Ti5TeS3 (Cm)

Ti5TeS3 was derived from Zr5Te4 (I4/m) by replacing 75% of the Te by S in an ordered pattern, then replacing Zr by Ti.

r2SCAN: meta-GGA DFT (VASP), gave the structure
PBEsol: plane-wave DFT (VASP), relaxed for itself
PET-MAD-S 1.6: machine-learned potential, relaxed for itself

Computing times, on virtual CPUs of a shared Intel Xeon server
Method | k-points | One run
r2SCAN (VASP) | 9×9×9 | not given
r2SCAN (GPAW) | 9×9×9 | 17 min on 8 CPUs
PBEsol (VASP) | 9×9×9 | not given
SCAN+rVV10 (VASP) | 9×9×9 | not given
PET-MAD-S 1.6 | n/a | under 1 s on 1 CPU
One run is the wall time to compute the 9-atom cell from scratch, at fixed geometry with those k-points, plus any analysis of its bands, orbitals and charges, which differs between methods.

The formation energy's elemental references include the S8 molecule. The density of states is a broadened average over interpolated bands, and can be 20% or more from the value at the Fermi level itself.

Formation energy (eV/atom): r2SCAN gives −1.244, PBEsol gives −1.224, PET-MAD-S 1.6 gives −1.278
Volume per atom (Å³): r2SCAN gives 17.54, PBEsol gives 16.86, PET-MAD-S 1.6 gives 17.44
Bulk modulus (GPa): PET-MAD-S 1.6 gives 90
Density of states at E_F (states/eV per atom): r2SCAN gives 0.73, PBEsol gives 0.73

It has no band gap in r2SCAN, and the states at the Fermi level are mainly Ti d. The tight-binding model GFN1-xTB has no result, as it failed a test of convergence.

At 0 K, PET-MAD-S 1.6 finds no imaginary vibration in a supercell of 72 atoms.

The crystal is monoclinic (Cm). Its primitive cell in fractional coordinates:
a, b, c = 3.442, 6.949, 7.041 Å; α, β, γ = 89.81°, 104.15°, 75.66°
Ti 0.0002 0.9992 0.9997
Ti 0.6309 0.0495 0.3112
Ti 0.3779 0.9209 0.6767
Ti 0.7087 0.6673 0.0847
Ti 0.3028 0.335 0.9405
Te 0.6965 0.2496 0.6425
S 0.2727 0.7842 0.3297
S 0.9418 0.3085 0.192
S 0.0686 0.6858 0.8229